Relaxed structures: HfMo2

One point defect at a time was put into HfMo2: Mo vacancy; Hf vacancy; H interstitial. The perfect cell has 24 atoms. Its lattice was held, and the atoms relaxed.

A neutral Mo vacancy in HfMo2 (Fd-3m), 24-atom cell, relaxed in r2SCAN:
{"group": "R-3m", "cell": {"a": 10.671, "c": 13.069}, "sites": [["Hf", "6c", 0, 0, 0.128], ["Hf", "18h", 0.0087, 0.5043, 0.8765], ["Mo", "9d", 0, 0.5, 0.5], ["Mo", "18f", 0, 0.2516, 0], ["Mo", "18h", 0.0804, 0.1608, 0.6585]]}

A neutral H interstitial in HfMo2 (Fd-3m), 24-atom cell, relaxed in r2SCAN:
25
Lattice="0 0 7.5454 7.5454 0 0 0 7.5454 0" pbc="T T T"
Hf 3.77 3.769 0.002
Mo 4.717 0.939 0.939
Mo 6.599 2.831 0.94
Mo 0.937 4.725 0.926
Mo 2.83 6.596 0.938
Hf 1.888 1.846 1.846
Hf 5.656 5.662 1.883
Mo 6.599 0.94 2.831
Mo 4.736 2.827 2.827
Mo 2.848 4.743 2.818
Mo 0.935 6.608 2.818
H 1.804 3.271 3.271
Hf 3.77 0.002 3.769
Hf 7.492 3.789 3.789
Mo 0.937 0.926 4.725
Mo 2.848 2.818 4.743
Mo 4.706 4.717 4.717
Mo 6.598 6.604 4.716
Hf 5.656 1.883 5.662
Hf 1.88 5.659 5.659
Mo 2.83 0.938 6.596
Mo 0.935 2.818 6.608
Mo 6.598 4.716 6.604
Mo 4.713 6.601 6.601
Hf 7.537 7.539 7.539

A neutral H interstitial in HfMo2 (Fd-3m), 24-atom cell, relaxed in PBEsol:
25
Lattice="0 0 7.4917 7.4917 0 0 0 7.4917 0" pbc="T T T"
Hf 3.744 3.742 0.004
Mo 4.684 0.932 0.932
Mo 6.552 2.811 0.933
Mo 0.933 4.69 0.922
Mo 2.809 6.549 0.929
Hf 1.874 1.829 1.829
Hf 5.616 5.622 1.869
Mo 6.552 0.933 2.811
Mo 4.7 2.808 2.808
Mo 2.831 4.712 2.799
Mo 0.928 6.561 2.798
H 1.788 3.244 3.244
Hf 3.744 0.004 3.742
Hf 7.434 3.764 3.764
Mo 0.933 0.922 4.69
Mo 2.831 2.799 4.712
Mo 4.671 4.684 4.684
Mo 6.551 6.557 4.683
Hf 5.616 1.869 5.622
Hf 1.866 5.617 5.617
Mo 2.809 0.929 6.549
Mo 0.928 2.798 6.561
Mo 6.551 4.683 6.557
Mo 4.681 6.554 6.554
Hf 7.483 7.485 7.485
